Relaxed structures: MnIr2Ga

In MnIr2Ga, every Ga atom was replaced by Zn or Sn. Each began in the structure of MnIr2Ga, and the atoms and the lattice relaxed within its symmetry.

MnIr2Ga (Fm-3m), spin-polarized, relaxed in PBEsol (VASP):
{"group": "Fm-3m", "cell": {"a": 6.011}, "sites": [["Ga", "4b", 0, 0, 0.5], ["Ir", "8c", 0.25, 0.25, 0.25], ["Mn", "4a", 0, 0, 0]]}

MnIr2Ga (Fm-3m), spin-polarized, relaxed in MS-PBEl (VASP):
{"group": "Fm-3m", "cell": {"a": 6.021}, "sites": [["Ga", "4b", 0, 0, 0.5], ["Ir", "8c", 0.25, 0.25, 0.25], ["Mn", "4a", 0, 0, 0]]}

MnIr2Zn (Fm-3m), spin-polarized, not the ground state, relaxed in PBEsol (VASP):
{"group": "Fm-3m", "cell": {"a": 5.961}, "sites": [["Ir", "8c", 0.25, 0.25, 0.25], ["Mn", "4a", 0, 0, 0], ["Zn", "4b", 0, 0, 0.5]]}

MnIr2Zn (Fm-3m), spin-polarized, not the ground state, relaxed in r2SCAN (VASP):
{"group": "Fm-3m", "cell": {"a": 6.01}, "sites": [["Ir", "8c", 0.25, 0.25, 0.25], ["Mn", "4a", 0, 0, 0], ["Zn", "4b", 0, 0, 0.5]]}

MnIr2Zn (Fm-3m), spin-polarized, not the ground state, relaxed in MS-PBEl (VASP):
{"group": "Fm-3m", "cell": {"a": 5.965}, "sites": [["Ir", "8c", 0.25, 0.25, 0.25], ["Mn", "4a", 0, 0, 0], ["Zn", "4b", 0, 0, 0.5]]}

MnIr2Sn (Fm-3m), spin-polarized, unstable to distortion according to a learned potential, relaxed in r2SCAN (VASP):
{"group": "Fm-3m", "cell": {"a": 6.295}, "sites": [["Ir", "8c", 0.25, 0.25, 0.25], ["Mn", "4a", 0, 0, 0], ["Sn", "4b", 0, 0, 0.5]]}

MnIr2Sn (Fm-3m), spin-polarized, unstable to distortion according to a learned potential, relaxed in MS-PBEl (VASP):
{"group": "Fm-3m", "cell": {"a": 6.265}, "sites": [["Ir", "8c", 0.25, 0.25, 0.25], ["Mn", "4a", 0, 0, 0], ["Sn", "4b", 0, 0, 0.5]]}

MnIr2Sn (Fm-3m), held on the lattice of MnIr2Ga, spin-polarized, relaxed in PBEsol (VASP):
{"group": "Fm-3m", "cell": {"a": 6.011}, "sites": [["Ir", "8c", 0.25, 0.25, 0.25], ["Mn", "4a", 0, 0, 0], ["Sn", "4b", 0, 0, 0.5]]}

MnIr2Sn (Fm-3m), held on the lattice of MnIr2Ga, spin-polarized, relaxed in r2SCAN (VASP):
{"group": "Fm-3m", "cell": {"a": 6.053}, "sites": [["Ir", "8c", 0.25, 0.25, 0.25], ["Mn", "4a", 0, 0, 0], ["Sn", "4b", 0, 0, 0.5]]}

MnIr2Sn (Fm-3m), held on the lattice of MnIr2Ga, spin-polarized, relaxed in MS-PBEl (VASP):
{"group": "Fm-3m", "cell": {"a": 6.021}, "sites": [["Ir", "8c", 0.25, 0.25, 0.25], ["Mn", "4a", 0, 0, 0], ["Sn", "4b", 0, 0, 0.5]]}
